Relaxed structures: CaFeNiSi2

Biaxial strain was applied to CaFeNiSi2 in the (001) plane. Positive strain is tensile. The atoms and the rest of the lattice relaxed, so that the only stress is the imposed one.

CaFeNiSi2 (I-4m2), relaxed in r2SCAN-L (VASP):
{"group": "I-4m2", "cell": {"a": 3.892, "c": 9.911}, "sites": [["Ca", "2a", 0, 0, 0], ["Fe", "2c", 0, 0.5, 0.25], ["Ni", "2d", 0, 0.5, 0.75], ["Si", "4e", 0, 0, 0.3699]]}

CaFeNiSi2 (I-4m2), relaxed in HSE06 (our DFT code):
{"group": "I-4m2", "cell": {"a": 3.892, "c": 9.824}, "sites": [["Ca", "2a", 0, 0, 0], ["Fe", "2c", 0, 0.5, 0.25], ["Ni", "2d", 0, 0.5, 0.75], ["Si", "4e", 0, 0, 0.366]]}

CaFeNiSi2 (I-4m2), relaxed in WC (SIESTA):
{"group": "I-4m2", "cell": {"a": 3.874, "c": 9.856}, "sites": [["Ca", "2a", 0, 0, 0], ["Fe", "2c", 0, 0.5, 0.25], ["Ni", "2d", 0, 0.5, 0.75], ["Si", "4e", 0, 0, 0.3709]]}

CaFeNiSi2 (I-4m2), -1% biaxial strain in the (001) plane, relaxed in r2SCAN (our DFT code):
{"group": "I-4m2", "cell": {"a": 3.846, "c": 9.999}, "sites": [["Ca", "2a", 0, 0, 0], ["Fe", "2c", 0, 0.5, 0.25], ["Ni", "2d", 0, 0.5, 0.75], ["Si", "4e", 0, 0, 0.3688]]}

CaFeNiSi2 (I-4m2), -1% biaxial strain in the (001) plane, relaxed in PBEsol (our DFT code):
{"group": "I-4m2", "cell": {"a": 3.822, "c": 9.944}, "sites": [["Ca", "2a", 0, 0, 0], ["Fe", "2c", 0, 0.5, 0.25], ["Ni", "2d", 0, 0.5, 0.75], ["Si", "4e", 0, 0, 0.3707]]}

CaFeNiSi2 (I-4m2), -1% biaxial strain in the (001) plane, relaxed in r2SCAN-L (VASP):
{"group": "I-4m2", "cell": {"a": 3.853, "c": 9.991}, "sites": [["Ca", "2a", 0, 0, 0], ["Fe", "2c", 0, 0.5, 0.25], ["Ni", "2d", 0, 0.5, 0.75], ["Si", "4e", 0, 0, 0.3703]]}

CaFeNiSi2 (I-4m2), -1% biaxial strain in the (001) plane, relaxed in HSE06 (our DFT code):
{"group": "I-4m2", "cell": {"a": 3.854, "c": 9.895}, "sites": [["Ca", "2a", 0, 0, 0], ["Fe", "2c", 0, 0.5, 0.25], ["Ni", "2d", 0, 0.5, 0.75], ["Si", "4e", 0, 0, 0.3662]]}

CaFeNiSi2 (I-4m2), -1% biaxial strain in the (001) plane, relaxed in WC (SIESTA):
{"group": "I-4m2", "cell": {"a": 3.836, "c": 9.934}, "sites": [["Ca", "2a", 0, 0, 0], ["Fe", "2c", 0, 0.5, 0.25], ["Ni", "2d", 0, 0.5, 0.75], ["Si", "4e", 0, 0, 0.3715]]}

CaFeNiSi2 (I-4m2), -2% biaxial strain in the (001) plane, relaxed in r2SCAN (our DFT code):
{"group": "I-4m2", "cell": {"a": 3.807, "c": 10.083}, "sites": [["Ca", "2a", 0, 0, 0], ["Fe", "2c", 0, 0.5, 0.25], ["Ni", "2d", 0, 0.5, 0.75], ["Si", "4e", 0, 0, 0.3691]]}

CaFeNiSi2 (I-4m2), -2% biaxial strain in the (001) plane, relaxed in PBEsol (our DFT code):
{"group": "I-4m2", "cell": {"a": 3.784, "c": 10.03}, "sites": [["Ca", "2a", 0, 0, 0], ["Fe", "2c", 0, 0.5, 0.25], ["Ni", "2d", 0, 0.5, 0.75], ["Si", "4e", 0, 0, 0.3712]]}

CaFeNiSi2 (I-4m2), -2% biaxial strain in the (001) plane, relaxed in r2SCAN-L (VASP):
{"group": "I-4m2", "cell": {"a": 3.814, "c": 10.078}, "sites": [["Ca", "2a", 0, 0, 0], ["Fe", "2c", 0, 0.5, 0.25], ["Ni", "2d", 0, 0.5, 0.75], ["Si", "4e", 0, 0, 0.3706]]}

CaFeNiSi2 (I-4m2), -2% biaxial strain in the (001) plane, relaxed in HSE06 (our DFT code):
{"group": "I-4m2", "cell": {"a": 3.815, "c": 9.974}, "sites": [["Ca", "2a", 0, 0, 0], ["Fe", "2c", 0, 0.5, 0.25], ["Ni", "2d", 0, 0.5, 0.75], ["Si", "4e", 0, 0, 0.3665]]}

CaFeNiSi2 (I-4m2), -2% biaxial strain in the (001) plane, relaxed in WC (SIESTA):
{"group": "I-4m2", "cell": {"a": 3.797, "c": 10.018}, "sites": [["Ca", "2a", 0, 0, 0], ["Fe", "2c", 0, 0.5, 0.25], ["Ni", "2d", 0, 0.5, 0.75], ["Si", "4e", 0, 0, 0.3721]]}

CaFeNiSi2 (I-4m2), -3% biaxial strain in the (001) plane, relaxed in r2SCAN (our DFT code):
{"group": "I-4m2", "cell": {"a": 3.768, "c": 10.178}, "sites": [["Ca", "2a", 0, 0, 0], ["Fe", "2c", 0, 0.5, 0.25], ["Ni", "2d", 0, 0.5, 0.75], ["Si", "4e", 0, 0, 0.3693]]}

CaFeNiSi2 (I-4m2), -3% biaxial strain in the (001) plane, relaxed in PBEsol (our DFT code):
{"group": "I-4m2", "cell": {"a": 3.745, "c": 10.123}, "sites": [["Ca", "2a", 0, 0, 0], ["Fe", "2c", 0, 0.5, 0.25], ["Ni", "2d", 0, 0.5, 0.75], ["Si", "4e", 0, 0, 0.3717]]}

CaFeNiSi2 (I-4m2), -3% biaxial strain in the (001) plane, relaxed in r2SCAN-L (VASP):
{"group": "I-4m2", "cell": {"a": 3.775, "c": 10.174}, "sites": [["Ca", "2a", 0, 0, 0], ["Fe", "2c", 0, 0.5, 0.25], ["Ni", "2d", 0, 0.5, 0.75], ["Si", "4e", 0, 0, 0.3708]]}

CaFeNiSi2 (I-4m2), -3% biaxial strain in the (001) plane, relaxed in HSE06 (our DFT code):
{"group": "I-4m2", "cell": {"a": 3.776, "c": 10.062}, "sites": [["Ca", "2a", 0, 0, 0], ["Fe", "2c", 0, 0.5, 0.25], ["Ni", "2d", 0, 0.5, 0.75], ["Si", "4e", 0, 0, 0.3668]]}

CaFeNiSi2 (I-4m2), -3% biaxial strain in the (001) plane, relaxed in WC (SIESTA):
{"group": "I-4m2", "cell": {"a": 3.758, "c": 10.108}, "sites": [["Ca", "2a", 0, 0, 0], ["Fe", "2c", 0, 0.5, 0.25], ["Ni", "2d", 0, 0.5, 0.75], ["Si", "4e", 0, 0, 0.3726]]}

CaFeNiSi2 (I-4m2), -3% biaxial strain in the (001) plane, other dimensions held, relaxed in r2SCAN (our DFT code):
{"group": "I-4m2", "cell": {"a": 3.768, "c": 9.919}, "sites": [["Ca", "2a", 0, 0, 0], ["Fe", "2c", 0, 0.5, 0.25], ["Ni", "2d", 0, 0.5, 0.75], ["Si", "4e", 0, 0, 0.371]]}

CaFeNiSi2 (I-4m2), -3% biaxial strain in the (001) plane, other dimensions held, relaxed in PBEsol (our DFT code):
{"group": "I-4m2", "cell": {"a": 3.745, "c": 9.864}, "sites": [["Ca", "2a", 0, 0, 0], ["Fe", "2c", 0, 0.5, 0.25], ["Ni", "2d", 0, 0.5, 0.75], ["Si", "4e", 0, 0, 0.3729]]}

CaFeNiSi2 (I-4m2), -3% biaxial strain in the (001) plane, other dimensions held, relaxed in r2SCAN-L (VASP):
{"group": "I-4m2", "cell": {"a": 3.775, "c": 9.912}, "sites": [["Ca", "2a", 0, 0, 0], ["Fe", "2c", 0, 0.5, 0.25], ["Ni", "2d", 0, 0.5, 0.75], ["Si", "4e", 0, 0, 0.3724]]}

CaFeNiSi2 (I-4m2), -3% biaxial strain in the (001) plane, other dimensions held, relaxed in HSE06 (our DFT code):
{"group": "I-4m2", "cell": {"a": 3.776, "c": 9.823}, "sites": [["Ca", "2a", 0, 0, 0], ["Fe", "2c", 0, 0.5, 0.25], ["Ni", "2d", 0, 0.5, 0.75], ["Si", "4e", 0, 0, 0.3684]]}

CaFeNiSi2 (I-4m2), -3% biaxial strain in the (001) plane, other dimensions held, relaxed in WC (SIESTA):
{"group": "I-4m2", "cell": {"a": 3.758, "c": 9.857}, "sites": [["Ca", "2a", 0, 0, 0], ["Fe", "2c", 0, 0.5, 0.25], ["Ni", "2d", 0, 0.5, 0.75], ["Si", "4e", 0, 0, 0.3736]]}
